HfZrCN (Pm)

HfZrCN was built from HfZrN2 (C2/m; itself made from ZrN by substitution) by making a 2 + 2 superlattice of N and C (100) planes ({111} on the underlying cubic axes).

Method
We optimised the atoms and lattice with plane-wave PBEsol in Quantum ESPRESSO, keeping the symmetry. For comparison we relaxed it with the machine-learned potential PET-OMAD-S.

Computing times, on virtual CPUs of a shared server
Method | k-points | One run
PBEsol (Quantum ESPRESSO) | 9×5×3 | 3.4 min on 8 CPUs
r2SCAN+rVV10 (VASP) | 9×5×3 | not given
PET-OMAD-S | n/a | under 1 s on 1 CPU
One run is the wall time to compute the 16-atom cell from scratch, at fixed geometry with those k-points, plus any analysis of its bands, orbitals and charges, which differs between methods.

The formation energy's elemental references include diamond-cubic C. The density of states is a broadened average over interpolated bands, and can be 20% or more from the value at the Fermi level itself. A review of the runs doubts the density of states, as the k-mesh, or the interpolation on it, may be too coarse.

Structure
The crystal is monoclinic (Pm). Its primitive cell in fractional coordinates:
a, b, c = 3.246, 5.628, 10.733 Å; α, β, γ = 100.09°, 90°, 90°
C 0 0.9981 0.996
C 0.5 0.4991 0.996
C 0 0.7544 0.2529
C 0.5 0.248 0.2552
N 0.5 0.0019 0.5051
N 0 0.5015 0.5046
N 0.5 0.7571 0.7435
N 0 0.2398 0.7467
Zr 0 0.3752 0.1251
Zr 0.5 0.3759 0.6254
Zr 0.5 0.6241 0.3745
Zr 0 0.6247 0.8751
Hf 0.5 0.8748 0.1248
Hf 0 0.8749 0.6249
Hf 0 0.1253 0.3741
Hf 0.5 0.1252 0.8761

Properties
Property | PBEsol | PET-OMAD-S
Formation energy (eV/atom) | −1.497 | −1.513
Volume per atom (Å³) | 12.06 | 12.05
Bulk modulus (GPa) | n/a | 231
Density of states within 0.4 eV of E_F (states/eV per atom) | 0.27 | n/a

It has no band gap in PBEsol, and the states at the Fermi level are mainly Zr d and Hf d.

Stability
At 0 K, PET-OMAD-S finds no imaginary vibration in a supercell of 32 atoms.